Relaxed structures: CdGeP2

In CdGeP2, one Cd atom in 10 was replaced by Na, Si or Re. All runs used one cell of 40 atoms, in which the atoms and the lattice relaxed.

CdGeP2 (I-42d), relaxed in r2SCAN+D3(BJ):
{"group": "I-42d", "cell": {"a": 5.732, "c": 10.77}, "sites": [["Cd", "4a", 0, 0, 0], ["Ge", "4b", 0, 0, 0.5], ["P", "8d", 0.2168, 0.25, 0.625]]}

Na substituting for Cd in CdGeP2 (I-42d), 1 in 10, relaxed in r2SCAN:
{"group": "I-4", "cell": {"a": 12.972, "c": 10.73}, "sites": [["Cd", "2d", 0, 0.5, 0.75], ["Cd", "8g", 0.1, 0.8028, 0.2521], ["Cd", "8g", 0.1031, 0.2974, 0.0019], ["Ge", "2a", 0, 0, 0], ["Ge", "2c", 0, 0.5, 0.25], ["Ge", "8g", 0.0982, 0.7973, 0.7488], ["Ge", "8g", 0.0995, 0.3038, 0.5005], ["Na", "2b", 0, 0, 0.5], ["P", "8g", 0.0377, 0.6432, 0.374], ["P", "8g", 0.044, 0.1702, 0.6247], ["P", "8g", 0.0579, 0.135, 0.1274], ["P", "8g", 0.0591, 0.6572, 0.8774], ["P", "8g", 0.2357, 0.245, 0.3742]]}

Na substituting for Cd in CdGeP2 (I-42d), 1 in 10, relaxed in PBEsol:
{"group": "I-4", "cell": {"a": 12.869, "c": 10.744}, "sites": [["Cd", "2d", 0, 0.5, 0.75], ["Cd", "8g", 0.1, 0.8029, 0.2519], ["Cd", "8g", 0.1035, 0.297, 0.002], ["Ge", "2a", 0, 0, 0], ["Ge", "2c", 0, 0.5, 0.25], ["Ge", "8g", 0.0983, 0.797, 0.7489], ["Ge", "8g", 0.0993, 0.3044, 0.5004], ["Na", "2b", 0, 0, 0.5], ["P", "8g", 0.0395, 0.644, 0.3739], ["P", "8g", 0.0448, 0.1696, 0.625], ["P", "8g", 0.057, 0.6564, 0.8776], ["P", "8g", 0.0572, 0.1364, 0.1275], ["P", "8g", 0.2368, 0.246, 0.3742]]}

Na substituting for Cd in CdGeP2 (I-42d), 1 in 10, relaxed in r2SCAN+D3(BJ):
{"group": "I-4", "cell": {"a": 12.912, "c": 10.662}, "sites": [["Cd", "2d", 0, 0.5, 0.75], ["Cd", "8g", 0.0999, 0.8031, 0.2525], ["Cd", "8g", 0.1032, 0.2973, 0.002], ["Ge", "2a", 0, 0, 0], ["Ge", "2c", 0, 0.5, 0.25], ["Ge", "8g", 0.0982, 0.7973, 0.7486], ["Ge", "8g", 0.0996, 0.3039, 0.5004], ["Na", "2b", 0, 0, 0.5], ["P", "8g", 0.0378, 0.6433, 0.374], ["P", "8g", 0.0439, 0.17, 0.6241], ["P", "8g", 0.0578, 0.1351, 0.1275], ["P", "8g", 0.0588, 0.6572, 0.8773], ["P", "8g", 0.2358, 0.2453, 0.374]]}

Si substituting for Cd in CdGeP2 (I-42d), 1 in 10, relaxed in r2SCAN:
{"group": "I-4", "cell": {"a": 12.878, "c": 10.748}, "sites": [["Cd", "2d", 0, 0.5, 0.75], ["Cd", "8g", 0.0964, 0.8009, 0.2589], ["Cd", "8g", 0.101, 0.3002, 0.9957], ["Ge", "2a", 0, 0, 0], ["Ge", "2c", 0, 0.5, 0.25], ["Ge", "8g", 0.1008, 0.8078, 0.7456], ["Ge", "8g", 0.1038, 0.3022, 0.5004], ["P", "8g", 0.0356, 0.6409, 0.3791], ["P", "8g", 0.0395, 0.1489, 0.6083], ["P", "8g", 0.0541, 0.1387, 0.1231], ["P", "8g", 0.0618, 0.6618, 0.8673], ["P", "8g", 0.2375, 0.2467, 0.3693], ["Si", "2b", 0, 0, 0.5]]}

Si substituting for Cd in CdGeP2 (I-42d), 1 in 10, relaxed in PBEsol:
{"group": "I-4", "cell": {"a": 12.785, "c": 10.745}, "sites": [["Cd", "2d", 0, 0.5, 0.75], ["Cd", "8g", 0.0961, 0.8013, 0.2594], ["Cd", "8g", 0.1013, 0.2998, 0.996], ["Ge", "2a", 0, 0, 0], ["Ge", "2c", 0, 0.5, 0.25], ["Ge", "8g", 0.1007, 0.8074, 0.7455], ["Ge", "8g", 0.1041, 0.3029, 0.5001], ["P", "8g", 0.0372, 0.6416, 0.3791], ["P", "8g", 0.0405, 0.1493, 0.6086], ["P", "8g", 0.0536, 0.14, 0.1234], ["P", "8g", 0.06, 0.6609, 0.8676], ["P", "8g", 0.2392, 0.2478, 0.3688], ["Si", "2b", 0, 0, 0.5]]}

Si substituting for Cd in CdGeP2 (I-42d), 1 in 10, relaxed in r2SCAN+D3(BJ):
{"group": "I-4", "cell": {"a": 12.821, "c": 10.659}, "sites": [["Cd", "2d", 0, 0.5, 0.75], ["Cd", "8g", 0.0966, 0.801, 0.2594], ["Cd", "8g", 0.1012, 0.3, 0.996], ["Ge", "2a", 0, 0, 0], ["Ge", "2c", 0, 0.5, 0.25], ["Ge", "8g", 0.1004, 0.8079, 0.745], ["Ge", "8g", 0.1041, 0.3028, 0.5008], ["P", "8g", 0.0355, 0.6409, 0.3793], ["P", "8g", 0.0398, 0.1494, 0.6076], ["P", "8g", 0.0539, 0.1387, 0.1236], ["P", "8g", 0.0612, 0.662, 0.867], ["P", "8g", 0.2375, 0.2469, 0.3692], ["Si", "2b", 0, 0, 0.5]]}

Re substituting for Cd in CdGeP2 (I-42d), 1 in 10, relaxed in r2SCAN:
{"group": "I-4", "cell": {"a": 12.768, "c": 10.919}, "sites": [["Cd", "2d", 0, 0.5, 0.75], ["Cd", "8g", 0.0966, 0.8024, 0.2534], ["Cd", "8g", 0.0983, 0.3028, 0.9974], ["Ge", "2a", 0, 0, 0], ["Ge", "2c", 0, 0.5, 0.25], ["Ge", "8g", 0.0991, 0.8021, 0.7505], ["Ge", "8g", 0.1025, 0.2963, 0.4966], ["P", "8g", 0.0358, 0.6435, 0.3757], ["P", "8g", 0.0388, 0.1467, 0.6109], ["P", "8g", 0.0566, 0.1384, 0.1222], ["P", "8g", 0.0669, 0.6557, 0.8735], ["P", "8g", 0.2399, 0.2436, 0.3696], ["Re", "2b", 0, 0, 0.5]]}

Re substituting for Cd in CdGeP2 (I-42d), 1 in 10, relaxed in PBEsol:
{"group": "I-4", "cell": {"a": 12.677, "c": 10.916}, "sites": [["Cd", "2d", 0, 0.5, 0.75], ["Cd", "8g", 0.0962, 0.8028, 0.2539], ["Cd", "8g", 0.0988, 0.3025, 0.9976], ["Ge", "2a", 0, 0, 0], ["Ge", "2c", 0, 0.5, 0.25], ["Ge", "8g", 0.0985, 0.8017, 0.7506], ["Ge", "8g", 0.1028, 0.2966, 0.4962], ["P", "8g", 0.0374, 0.6442, 0.3757], ["P", "8g", 0.0395, 0.1463, 0.6107], ["P", "8g", 0.0561, 0.1396, 0.1225], ["P", "8g", 0.065, 0.6548, 0.874], ["P", "8g", 0.2416, 0.2444, 0.3689], ["Re", "2b", 0, 0, 0.5]]}

Re substituting for Cd in CdGeP2 (I-42d), 1 in 10, relaxed in r2SCAN+D3(BJ):
{"group": "I-4", "cell": {"a": 12.704, "c": 10.855}, "sites": [["Cd", "2d", 0, 0.5, 0.75], ["Cd", "8g", 0.0968, 0.8026, 0.2535], ["Cd", "8g", 0.0983, 0.3028, 0.9976], ["Ge", "2a", 0, 0, 0], ["Ge", "2c", 0, 0.5, 0.25], ["Ge", "8g", 0.099, 0.802, 0.7505], ["Ge", "8g", 0.1025, 0.2963, 0.4967], ["P", "8g", 0.0359, 0.6437, 0.3756], ["P", "8g", 0.0388, 0.1472, 0.6112], ["P", "8g", 0.0566, 0.1384, 0.1223], ["P", "8g", 0.0667, 0.6556, 0.8736], ["P", "8g", 0.2401, 0.2437, 0.3697], ["Re", "2b", 0, 0, 0.5]]}
